Relaxed structures: KZn2BO3Br2

One point defect at a time was put into KZn2BO3Br2: B vacancy; Cu interstitial. The perfect cell has 36 atoms. Its lattice was held, and the atoms relaxed.

KZn2BO3Br2 (R32), relaxed in PBEsol:
{"group": "R32", "cell": {"a": 4.971, "c": 27.898}, "sites": [["B", "3b", 0, 0, 0.5], ["Br", "6c", 0, 0, 0.2775], ["K", "3a", 0, 0, 0], ["O", "9e", 0, 0.7228, 0.5], ["Zn", "6c", 0, 0, 0.192]]}

KZn2BO3Br2 (R32), relaxed in r2SCAN+D4:
{"group": "R32", "cell": {"a": 4.959, "c": 28.108}, "sites": [["B", "3b", 0, 0, 0.5], ["Br", "6c", 0, 0, 0.277], ["K", "3a", 0, 0, 0], ["O", "9e", 0, 0.7231, 0.5], ["Zn", "6c", 0, 0, 0.1919]]}

A neutral B vacancy in KZn2BO3Br2 (R32), 36-atom cell, spin-polarized, relaxed in r2SCAN:
{"group": "R32", "cell": {"a": 9.933, "c": 28.367}, "sites": [["B", "9e", 0, 0.4972, 0.5], ["Br", "6c", 0, 0, 0.2731], ["Br", "18f", 0.0019, 0.5105, 0.722], ["K", "3a", 0, 0, 0], ["K", "9d", 0, 0.491, 0], ["O", "9e", 0, 0.1416, 0.5], ["O", "9e", 0, 0.6364, 0.5], ["O", "18f", 0.0254, 0.1952, 0.8362], ["Zn", "6c", 0, 0, 0.1882], ["Zn", "18f", 0.0074, 0.5063, 0.1939]]}

A neutral B vacancy in KZn2BO3Br2 (R32), 36-atom cell, spin-polarized, relaxed in PBEsol:
{"group": "R32", "cell": {"a": 9.943, "c": 27.898}, "sites": [["B", "9d", 0, 0.4981, 0], ["Br", "6c", 0, 0, 0.2255], ["Br", "18f", 0.0027, 0.5128, 0.2208], ["K", "3b", 0, 0, 0.5], ["K", "9e", 0, 0.4892, 0.5], ["O", "9d", 0, 0.1449, 0], ["O", "9d", 0, 0.6374, 0], ["O", "18f", 0.0262, 0.1948, 0.3363], ["Zn", "6c", 0, 0, 0.3113], ["Zn", "18f", 0.0072, 0.5053, 0.694]]}

A neutral B vacancy in KZn2BO3Br2 (R32), 36-atom cell, spin-polarized, relaxed in r2SCAN+D4:
{"group": "R32", "cell": {"a": 9.918, "c": 28.108}, "sites": [["B", "9d", 0, 0.4971, 0], ["Br", "6c", 0, 0, 0.2263], ["Br", "18f", 0.0016, 0.5103, 0.2213], ["K", "3b", 0, 0, 0.5], ["K", "9e", 0, 0.491, 0.5], ["O", "9d", 0, 0.1406, 0], ["O", "9d", 0, 0.6364, 0], ["O", "18f", 0.0251, 0.1951, 0.3363], ["Zn", "6c", 0, 0, 0.3118], ["Zn", "18f", 0.008, 0.5066, 0.694]]}

A neutral Cu interstitial in KZn2BO3Br2 (R32), 36-atom cell, relaxed in r2SCAN:
37
Lattice="9.9332 0 0 4.9666 -8.6024 0 0 -5.7349 -9.4558" pbc="T T T"
K 7.47 -10.025 -9.318
K 4.966 -5.757 -9.321
K 9.914 -5.723 -9.321
Br 12.401 -12.453 -7.919
Br 4.583 -8.841 -7.918
Br 10.332 -8.814 -7.919
Cu 12.417 -10.037 -7.779
Br 7.45 -12.904 -7.719
Zn 4.908 -8.651 -5.477
Zn 10.005 -8.628 -5.477
Zn 7.437 -4.226 -5.477
Zn 2.483 -4.302 -5.34
O 8.131 -8.365 -5.018
O 6.073 -7.161 -5.016
B 7.45 -7.169 -5.02
O 8.145 -5.981 -5.016
O 5.665 -10.282 -4.742
O 11.039 -7.158 -4.741
O 5.646 -4.066 -4.741
O 10.606 -10.288 -4.643
O 13.104 -8.342 -4.642
B 12.408 -7.157 -4.629
B 4.96 -2.881 -4.629
O 8.573 -2.876 -4.643
B 9.948 -2.866 -4.629
O 3.139 -5.954 -4.498
O 10.657 -4.043 -4.499
O 3.586 -2.907 -4.499
Zn 7.468 -9.931 -4.074
Zn 5.048 -5.803 -4.073
Zn 9.833 -5.772 -4.073
Zn 12.416 -10.036 -3.931
K 2.483 -4.301 -1.87
Br 5.263 -5.879 -1.668
Br 9.659 -5.918 -1.668
Br 2.461 -1.105 -1.669
Br 7.45 -1.434 -1.501

A neutral Cu interstitial in KZn2BO3Br2 (R32), 36-atom cell, relaxed in PBEsol:
37
Lattice="9.943 0 0 4.9715 -8.6109 0 0 -5.7406 -9.2993" pbc="T T T"
K 7.468 -10.038 -9.179
K 4.973 -5.757 -9.17
K 9.929 -5.736 -9.165
Br 12.42 -12.428 -7.804
Br 4.553 -8.862 -7.805
Br 10.366 -8.851 -7.803
Cu 12.428 -10.045 -7.683
Br 7.459 -12.913 -7.646
Zn 4.91 -8.658 -5.383
Zn 10.014 -8.642 -5.382
Zn 7.448 -4.227 -5.382
Zn 2.486 -4.304 -5.279
O 8.137 -8.377 -4.943
O 6.077 -7.163 -4.948
B 7.458 -7.175 -4.946
O 8.159 -5.986 -4.947
O 5.67 -10.288 -4.659
O 11.048 -7.167 -4.661
O 5.656 -4.071 -4.657
B 12.42 -7.164 -4.552
B 9.958 -2.868 -4.55
O 10.617 -10.294 -4.541
O 13.12 -8.352 -4.544
B 4.966 -2.883 -4.548
O 8.579 -2.88 -4.542
O 3.145 -5.956 -4.443
O 10.67 -4.05 -4.442
O 3.587 -2.909 -4.439
Zn 7.476 -9.945 -4.002
Zn 5.049 -5.807 -4.004
Zn 9.847 -5.775 -4.005
Zn 12.43 -10.045 -3.844
K 2.485 -4.306 -1.831
Br 5.24 -5.886 -1.611
Br 9.685 -5.907 -1.612
Br 2.471 -1.13 -1.608
Br 7.459 -1.433 -1.424

A neutral Cu interstitial in KZn2BO3Br2 (R32), 36-atom cell, relaxed in r2SCAN+D4:
37
Lattice="9.9183 0 0 4.9591 -8.5895 0 0 -5.7263 -9.3692" pbc="T T T"
K 7.463 -10.006 -9.228
K 4.961 -5.758 -9.218
K 9.891 -5.714 -9.218
Br 12.377 -12.433 -7.873
Br 4.58 -8.836 -7.874
Br 10.315 -8.8 -7.874
Br 7.438 -12.881 -7.662
Cu 12.396 -10.02 -7.674
Zn 4.901 -8.639 -5.439
Zn 9.99 -8.616 -5.438
Zn 7.426 -4.218 -5.438
Zn 2.48 -4.293 -5.289
O 8.117 -8.355 -4.986
B 7.439 -7.157 -4.993
O 6.063 -7.145 -4.992
O 8.137 -5.972 -4.99
O 5.658 -10.266 -4.703
O 11.022 -7.145 -4.707
O 5.638 -4.06 -4.703
O 10.589 -10.27 -4.599
O 13.087 -8.329 -4.601
B 12.39 -7.145 -4.588
B 4.953 -2.876 -4.585
O 8.56 -2.873 -4.599
B 9.934 -2.861 -4.585
O 3.135 -5.943 -4.452
O 10.643 -4.037 -4.448
O 3.581 -2.902 -4.448
Zn 7.457 -9.914 -4.031
Zn 5.043 -5.795 -4.034
Zn 9.817 -5.764 -4.034
Zn 12.398 -10.02 -3.892
K 2.48 -4.296 -1.817
Br 5.261 -5.875 -1.637
Br 9.644 -5.921 -1.637
Br 2.452 -1.098 -1.633
Br 7.439 -1.429 -1.468
